Relaxed structures: ZnAl2Se4

A uniaxial stress strained ZnAl2Se4 along [110]. Positive strain is tensile. The atoms and the rest of the lattice relaxed, so that the only stress is the imposed one.

ZnAl2Se4 (P-42m), relaxed in PBEsol+U (our DFT code):
{"group": "P-42m", "cell": {"a": 5.414, "c": 5.59}, "sites": [["Al", "2f", 0, 0.5, 0.5], ["Se", "4n", 0.2689, 0.2689, 0.2384], ["Zn", "1a", 0, 0, 0]]}

ZnAl2Se4 (P-42m), relaxed in HISS (our DFT code):
{"group": "P-42m", "cell": {"a": 5.428, "c": 5.635}, "sites": [["Al", "2f", 0, 0.5, 0.5], ["Se", "4n", 0.2641, 0.2641, 0.2458], ["Zn", "1a", 0, 0, 0]]}

ZnAl2Se4 (P-42m), relaxed in LDA (CP2K):
{"group": "P-42m", "cell": {"a": 5.37, "c": 5.519}, "sites": [["Al", "2f", 0, 0.5, 0.5], ["Se", "4n", 0.2697, 0.2697, 0.2364], ["Zn", "1a", 0, 0, 0]]}

ZnAl2Se4 (P-42m), -0.75% uniaxial strain along [110], relaxed in r2SCAN (our DFT code):
{"group": "Cmm2", "cell": {"a": 7.649, "b": 7.704, "c": 5.66}, "sites": [["Al", "4c", 0.25, 0.25, 0.5005], ["Se", "4d", 0.235, 0.5, 0.7556], ["Se", "4e", 0, 0.2647, 0.2435], ["Zn", "2a", 0, 0, 0.0009]]}

ZnAl2Se4 (P-42m), -0.75% uniaxial strain along [110], relaxed in PBEsol (VASP):
{"group": "Cmm2", "cell": {"a": 7.599, "b": 7.653, "c": 5.605}, "sites": [["Al", "4c", 0.25, 0.25, 0.5005], ["Se", "4d", 0.2307, 0.5, 0.7617], ["Se", "4e", 0, 0.269, 0.2373], ["Zn", "2a", 0, 0, 0.0009]]}

ZnAl2Se4 (P-42m), -0.75% uniaxial strain along [110], relaxed in PBEsol+U (our DFT code):
{"group": "Cmm2", "cell": {"a": 7.598, "b": 7.653, "c": 5.612}, "sites": [["Al", "4c", 0.25, 0.25, 0.5005], ["Se", "4d", 0.2306, 0.5, 0.761], ["Se", "4e", 0, 0.2691, 0.238], ["Zn", "2a", 0, 0, 0.0011]]}

ZnAl2Se4 (P-42m), -0.75% uniaxial strain along [110], relaxed in r2SCAN+rVV10 (our DFT code):
{"group": "Cmm2", "cell": {"a": 7.617, "b": 7.672, "c": 5.621}, "sites": [["Al", "4c", 0.25, 0.25, 0.5005], ["Se", "4d", 0.2336, 0.5, 0.7578], ["Se", "4e", 0, 0.2663, 0.2412], ["Zn", "2a", 0, 0, 0.0011]]}

ZnAl2Se4 (P-42m), -0.75% uniaxial strain along [110], relaxed in HISS (our DFT code):
{"group": "Cmm2", "cell": {"a": 7.619, "b": 7.674, "c": 5.656}, "sites": [["Al", "4c", 0.25, 0.25, 0.5005], ["Se", "4d", 0.2354, 0.5, 0.7538], ["Se", "4e", 0, 0.2644, 0.2453], ["Zn", "2a", 0, 0, 0.001]]}

ZnAl2Se4 (P-42m), -0.75% uniaxial strain along [110], relaxed in HSE06 (VASP) (doubtful: the differences between the cells may be largely numerical noise or rounding):
{"group": "Cmm2", "cell": {"a": 7.646, "b": 7.694, "c": 5.688}, "sites": [["Al", "4c", 0.25, 0.25, 0.5004], ["Se", "4d", 0.2345, 0.5, 0.7538], ["Se", "4e", 0, 0.2654, 0.2453], ["Zn", "2a", 0, 0, 0.0009]]}

ZnAl2Se4 (P-42m), -0.75% uniaxial strain along [110], relaxed in LDA (CP2K):
{"group": "Cmm2", "cell": {"a": 7.537, "b": 7.592, "c": 5.54}, "sites": [["Al", "4c", 0.25, 0.25, 0.5004], ["Se", "4d", 0.2298, 0.5, 0.763], ["Se", "4e", 0, 0.27, 0.2359], ["Zn", "2a", 0, 0, 0.0013]]}

ZnAl2Se4 (P-42m), +0.75% uniaxial strain along [110], relaxed in r2SCAN (our DFT code):
{"group": "Cmm2", "cell": {"a": 7.71, "b": 7.765, "c": 5.617}, "sites": [["Al", "4c", 0.25, 0.25, 0.5005], ["Se", "4d", 0.2357, 0.5, 0.7556], ["Se", "4e", 0, 0.2641, 0.2435], ["Zn", "2a", 0, 0, 0.001]]}

ZnAl2Se4 (P-42m), +0.75% uniaxial strain along [110], relaxed in PBEsol (VASP):
{"group": "Cmm2", "cell": {"a": 7.66, "b": 7.714, "c": 5.561}, "sites": [["Al", "4c", 0.25, 0.25, 0.5005], ["Se", "4d", 0.2314, 0.5, 0.7618], ["Se", "4e", 0, 0.2682, 0.2373], ["Zn", "2a", 0, 0, 0.0008]]}

ZnAl2Se4 (P-42m), +0.75% uniaxial strain along [110], relaxed in PBEsol+U (our DFT code):
{"group": "Cmm2", "cell": {"a": 7.659, "b": 7.713, "c": 5.569}, "sites": [["Al", "4c", 0.25, 0.25, 0.5005], ["Se", "4d", 0.2314, 0.5, 0.7611], ["Se", "4e", 0, 0.2683, 0.2379], ["Zn", "2a", 0, 0, 0.001]]}

ZnAl2Se4 (P-42m), +0.75% uniaxial strain along [110], relaxed in r2SCAN+rVV10 (our DFT code):
{"group": "Cmm2", "cell": {"a": 7.678, "b": 7.733, "c": 5.578}, "sites": [["Al", "4c", 0.25, 0.25, 0.5005], ["Se", "4d", 0.2342, 0.5, 0.7578], ["Se", "4e", 0, 0.2656, 0.2412], ["Zn", "2a", 0, 0, 0.001]]}

ZnAl2Se4 (P-42m), +0.75% uniaxial strain along [110], relaxed in HISS (our DFT code):
{"group": "Cmm2", "cell": {"a": 7.679, "b": 7.734, "c": 5.614}, "sites": [["Al", "4c", 0.25, 0.25, 0.5005], ["Se", "4d", 0.2361, 0.5, 0.7537], ["Se", "4e", 0, 0.2636, 0.2453], ["Zn", "2a", 0, 0, 0.0009]]}

ZnAl2Se4 (P-42m), +0.75% uniaxial strain along [110], relaxed in HSE06 (VASP) (doubtful: the differences between the cells may be largely numerical noise or rounding):
{"group": "Cmm2", "cell": {"a": 7.7, "b": 7.762, "c": 5.648}, "sites": [["Al", "4c", 0.25, 0.25, 0.5005], ["Se", "4d", 0.2351, 0.5, 0.7536], ["Se", "4e", 0, 0.2645, 0.2453], ["Zn", "2a", 0, 0, 0.001]]}

ZnAl2Se4 (P-42m), +0.75% uniaxial strain along [110], relaxed in LDA (CP2K):
{"group": "Cmm2", "cell": {"a": 7.597, "b": 7.651, "c": 5.497}, "sites": [["Al", "4c", 0.25, 0.25, 0.5004], ["Se", "4d", 0.2306, 0.5, 0.7631], ["Se", "4e", 0, 0.2692, 0.2358], ["Zn", "2a", 0, 0, 0.0012]]}

ZnAl2Se4 (P-42m), +1.5% uniaxial strain along [110], relaxed in r2SCAN (our DFT code):
{"group": "Cmm2", "cell": {"a": 7.713, "b": 7.822, "c": 5.595}, "sites": [["Al", "4c", 0.25, 0.25, 0.501], ["Se", "4d", 0.2358, 0.5, 0.7552], ["Se", "4e", 0, 0.2635, 0.243], ["Zn", "2a", 0, 0, 0.0018]]}

ZnAl2Se4 (P-42m), +1.5% uniaxial strain along [110], relaxed in PBEsol (VASP):
{"group": "Cmm2", "cell": {"a": 7.663, "b": 7.771, "c": 5.539}, "sites": [["Al", "4c", 0.25, 0.25, 0.501], ["Se", "4d", 0.2316, 0.5, 0.7614], ["Se", "4e", 0, 0.2675, 0.2368], ["Zn", "2a", 0, 0, 0.0016]]}

ZnAl2Se4 (P-42m), +1.5% uniaxial strain along [110], relaxed in PBEsol+U (our DFT code):
{"group": "Cmm2", "cell": {"a": 7.662, "b": 7.77, "c": 5.547}, "sites": [["Al", "4c", 0.25, 0.25, 0.501], ["Se", "4d", 0.2316, 0.5, 0.7607], ["Se", "4e", 0, 0.2677, 0.2374], ["Zn", "2a", 0, 0, 0.0018]]}

ZnAl2Se4 (P-42m), +1.5% uniaxial strain along [110], relaxed in r2SCAN+rVV10 (our DFT code):
{"group": "Cmm2", "cell": {"a": 7.681, "b": 7.79, "c": 5.555}, "sites": [["Al", "4c", 0.25, 0.25, 0.501], ["Se", "4d", 0.2344, 0.5, 0.7574], ["Se", "4e", 0, 0.265, 0.2407], ["Zn", "2a", 0, 0, 0.002]]}

ZnAl2Se4 (P-42m), +1.5% uniaxial strain along [110], relaxed in HISS (our DFT code):
{"group": "Cmm2", "cell": {"a": 7.682, "b": 7.792, "c": 5.593}, "sites": [["Al", "4c", 0.25, 0.25, 0.501], ["Se", "4d", 0.2363, 0.5, 0.7533], ["Se", "4e", 0, 0.263, 0.2449], ["Zn", "2a", 0, 0, 0.0017]]}

ZnAl2Se4 (P-42m), +1.5% uniaxial strain along [110], relaxed in HSE06 (VASP):
{"group": "Cmm2", "cell": {"a": 7.704, "b": 7.82, "c": 5.628}, "sites": [["Al", "4c", 0.25, 0.25, 0.501], ["Se", "4d", 0.2353, 0.5, 0.7531], ["Se", "4e", 0, 0.2639, 0.245], ["Zn", "2a", 0, 0, 0.0018]]}

ZnAl2Se4 (P-42m), +1.5% uniaxial strain along [110], relaxed in LDA (CP2K):
{"group": "Cmm2", "cell": {"a": 7.6, "b": 7.708, "c": 5.476}, "sites": [["Al", "4c", 0.25, 0.25, 0.5009], ["Se", "4d", 0.2308, 0.5, 0.7627], ["Se", "4e", 0, 0.2686, 0.2353], ["Zn", "2a", 0, 0, 0.0022]]}

ZnAl2Se4 (P-42m), +1.5% uniaxial strain along [110], other dimensions held, relaxed in r2SCAN (our DFT code):
{"group": "Cmm2", "cell": {"a": 7.707, "b": 7.822, "c": 5.639}, "sites": [["Al", "4c", 0.25, 0.25, 0.501], ["Se", "4d", 0.2362, 0.5, 0.7541], ["Se", "4e", 0, 0.2631, 0.244], ["Zn", "2a", 0, 0, 0.0019]]}

ZnAl2Se4 (P-42m), +1.5% uniaxial strain along [110], other dimensions held, relaxed in PBEsol (VASP):
{"group": "Cmm2", "cell": {"a": 7.656, "b": 7.771, "c": 5.583}, "sites": [["Al", "4c", 0.25, 0.25, 0.5011], ["Se", "4d", 0.232, 0.5, 0.7602], ["Se", "4e", 0, 0.2671, 0.2379], ["Zn", "2a", 0, 0, 0.0017]]}

ZnAl2Se4 (P-42m), +1.5% uniaxial strain along [110], other dimensions held, relaxed in PBEsol+U (our DFT code):
{"group": "Cmm2", "cell": {"a": 7.655, "b": 7.77, "c": 5.59}, "sites": [["Al", "4c", 0.25, 0.25, 0.501], ["Se", "4d", 0.232, 0.5, 0.7596], ["Se", "4e", 0, 0.2673, 0.2385], ["Zn", "2a", 0, 0, 0.0019]]}

ZnAl2Se4 (P-42m), +1.5% uniaxial strain along [110], other dimensions held, relaxed in r2SCAN+rVV10 (our DFT code):
{"group": "Cmm2", "cell": {"a": 7.675, "b": 7.79, "c": 5.6}, "sites": [["Al", "4c", 0.25, 0.25, 0.501], ["Se", "4d", 0.2348, 0.5, 0.7563], ["Se", "4e", 0, 0.2646, 0.2417], ["Zn", "2a", 0, 0, 0.002]]}

ZnAl2Se4 (P-42m), +1.5% uniaxial strain along [110], other dimensions held, relaxed in HISS (our DFT code):
{"group": "Cmm2", "cell": {"a": 7.677, "b": 7.792, "c": 5.635}, "sites": [["Al", "4c", 0.25, 0.25, 0.501], ["Se", "4d", 0.2367, 0.5, 0.7522], ["Se", "4e", 0, 0.2626, 0.2459], ["Zn", "2a", 0, 0, 0.0018]]}

ZnAl2Se4 (P-42m), +1.5% uniaxial strain along [110], other dimensions held, relaxed in HSE06 (VASP) (doubtful: the differences between the cells may be largely numerical noise or rounding):
{"group": "Cmm2", "cell": {"a": 7.704, "b": 7.82, "c": 5.678}, "sites": [["Al", "4c", 0.25, 0.25, 0.501], ["Se", "4d", 0.2359, 0.5, 0.7518], ["Se", "4e", 0, 0.2633, 0.2463], ["Zn", "2a", 0, 0, 0.0018]]}

ZnAl2Se4 (P-42m), +1.5% uniaxial strain along [110], other dimensions held, relaxed in LDA (CP2K):
{"group": "Cmm2", "cell": {"a": 7.594, "b": 7.708, "c": 5.519}, "sites": [["Al", "4c", 0.25, 0.25, 0.5009], ["Se", "4d", 0.2311, 0.5, 0.7616], ["Se", "4e", 0, 0.2682, 0.2363], ["Zn", "2a", 0, 0, 0.0022]]}
